Computed properties of CrMoPd8 (P4/m)

This crystal was built from MoNi4 (I4/m) by replacing 50% of the Mo by Cr in an ordered pattern, then replacing Ni by Pd.

Method
r2SCAN: meta-GGA DFT, gave the structure
PBEsol: plane-wave DFT, relaxed for itself
PET-OMat-S: machine-learned potential, relaxed for itself

Computing times, on virtual CPUs of a shared AMD EPYC server
Method | k-points | One run
r2SCAN | 8×5×5 | 2.1 min on 1 CPU
PBEsol | 8×5×5 | 60 s on 1 CPU
r2SCAN+rVV10 | 8×5×5 | 53 s on 1 CPU
PET-OMat-S | n/a | under 1 s on 1 CPU
PBEsol+DMFT (w2dynamics) | 10×6×6 | not given
One run is the wall time to compute the 10-atom cell from scratch, at fixed geometry with those k-points, plus any analysis of its bands, orbitals and charges, which differs between methods. DMFT's k-points and times are for primitive cells, which can have fewer atoms, and one run covers its bands and all the iterations of its loop.

r2SCAN tends to overstate a metal's moments. The density of states is a broadened average over interpolated bands, and can be 20% or more from the value at the Fermi level itself. Bulk CrMoPd8 was computed with parallel spins. At its relaxed geometry under PBEsol, the lower of two antiparallel starts ends about 80 meV per magnetic atom lower, so the moment, gap and stability given are not the ground state's. That test may not hold for r2SCAN, which finds much larger moments.

Structure
The crystal is tetragonal (P4/m). Its primitive cell in fractional coordinates:
a, b, c = 3.863, 6.196, 6.196 Å; α, β, γ = 90°, 90°, 90°
Pd 0 0.5962 0.7959
Pd 0.5 0.1059 0.2971
Pd 0.5 0.8941 0.7029
Pd 0 0.4038 0.2041
Pd 0 0.7959 0.4038
Pd 0.5 0.2971 0.8941
Pd 0.5 0.7029 0.1059
Pd 0 0.2041 0.5962
Cr 0 0 0
Mo 0.5 0.5 0.5

Properties
Formation energy (eV/atom): r2SCAN gives −0.101, PBEsol gives −0.079, PET-OMat-S gives −0.085
Spin moment per atom (μB): r2SCAN gives 0.31, PBEsol gives 0.27
Volume per atom (Å³): r2SCAN gives 14.83, PBEsol gives 14.38, PET-OMat-S gives 15.07
Bulk modulus (GPa): PBEsol gives 206, PET-OMat-S gives 163
Density of states at E_F (states/eV per atom): r2SCAN gives 0.80, PBEsol gives 0.90

It has no band gap in r2SCAN. Dynamical mean-field theory (PBEsol+DMFT in w2dynamics; U = 4.5 eV and J = 0.7 eV on Cr d; U = 3.2 eV and J = 0.53 eV on Mo d; U = 5.1 eV and J = 0.7 eV on Pd d) describes the paramagnet at 600 K. Such results depend on U and J. The paramagnet is a metal whose carriers scatter off the localised d electrons of Cr, so no mass enhancement is given. It has unscreened d moments of up to 4.3 μB.

Stability
At 0 K, r2SCAN finds no imaginary vibration at the zone centre.